Relaxed structures: HfTaB2

Films of HfTaB2 with (110) faces were cut to different thicknesses. Each has the bulk's composition, and bare surfaces. Indices refer to the conventional cell of the ordered crystal (P4/mmm). On the cubic axes of the simpler crystal in which Ta and Hf aren't told apart, (110) is of the type {100}. The in-plane lattice was held at the bulk's, and all atoms relaxed.

The (110) surface of HfTaB2 (P4/mmm), 4.7 Å film, relaxed in r2SCAN (VASP):
8
Lattice="4.6876 0 0 0 4.6921 0 0 0 15.3314" pbc="T T F"
B 0 0 6.369
B 2.344 2.346 6.445
Hf 0 2.346 6.49
Ta 2.344 0 6.662
Ta 2.344 2.346 8.67
Hf 0 0 8.841
B 2.344 0 8.886
B 0 2.346 8.962

The (110) surface of HfTaB2 (P4/mmm), 4.7 Å film, relaxed in PBEsol (VASP):
8
Lattice="4.6612 0 0 0 4.6638 0 0 0 15.3314" pbc="T T F"
B 0 0 6.381
B 2.331 2.332 6.44
Hf 0 2.332 6.5
Ta 2.331 0 6.673
Ta 2.331 2.332 8.659
Hf 0 0 8.831
B 2.331 0 8.892
B 0 2.332 8.951

The (110) surface of HfTaB2 (P4/mmm), 7.0 Å film, relaxed in r2SCAN (VASP):
12
Lattice="4.6876 0 0 0 4.6921 0 0 0 17.6629" pbc="T T F"
B 0 0 6.33
Hf 0 2.346 6.481
B 2.344 2.346 6.479
Ta 2.344 0 6.623
Hf 0 0 8.831
B 2.344 0 8.831
B 0 2.346 8.831
Ta 2.344 2.346 8.831
Ta 2.344 0 11.04
Hf 0 2.346 11.181
B 2.344 2.346 11.184
B 0 0 11.333

The (110) surface of HfTaB2 (P4/mmm), 7.0 Å film, relaxed in PBEsol (VASP):
12
Lattice="4.6612 0 0 0 4.6638 0 0 0 17.6629" pbc="T T F"
B 0 0 6.339
Hf 0 2.332 6.495
B 2.331 2.332 6.49
Ta 2.331 0 6.635
Hf 0 0 8.831
B 2.331 0 8.831
B 0 2.332 8.831
Ta 2.331 2.332 8.831
Ta 2.331 0 11.028
Hf 0 2.332 11.168
B 2.331 2.332 11.173
B 0 0 11.323

The (110) surface of HfTaB2 (P4/mmm), 9.3 Å film, relaxed in r2SCAN (VASP):
16
Lattice="4.6876 0 0 0 4.6921 0 0 0 19.9943" pbc="T T F"
B 0 0 6.307
Hf 0 2.346 6.429
B 2.344 2.346 6.464
Ta 2.344 0 6.672
Hf 0 0 8.818
B 0 2.346 8.807
Ta 2.344 2.346 8.829
B 2.344 0 8.862
B 2.344 2.346 11.132
B 0 0 11.187
Ta 2.344 0 11.165
Hf 0 2.346 11.177
Ta 2.344 2.346 13.322
B 2.344 0 13.531
Hf 0 0 13.565
B 0 2.346 13.687

The (110) surface of HfTaB2 (P4/mmm), 9.3 Å film, relaxed in PBEsol (VASP):
16
Lattice="4.6612 0 0 0 4.6638 0 0 0 19.9943" pbc="T T F"
B 0 0 6.338
Hf 0 2.332 6.449
B 2.331 2.332 6.483
Ta 2.331 0 6.689
Hf 0 0 8.824
B 0 2.332 8.811
Ta 2.331 2.332 8.835
B 2.331 0 8.873
B 2.331 2.332 11.122
B 0 0 11.183
Ta 2.331 0 11.159
Hf 0 2.332 11.17
Ta 2.331 2.332 13.305
Hf 0 0 13.546
B 2.331 0 13.511
B 0 2.332 13.656
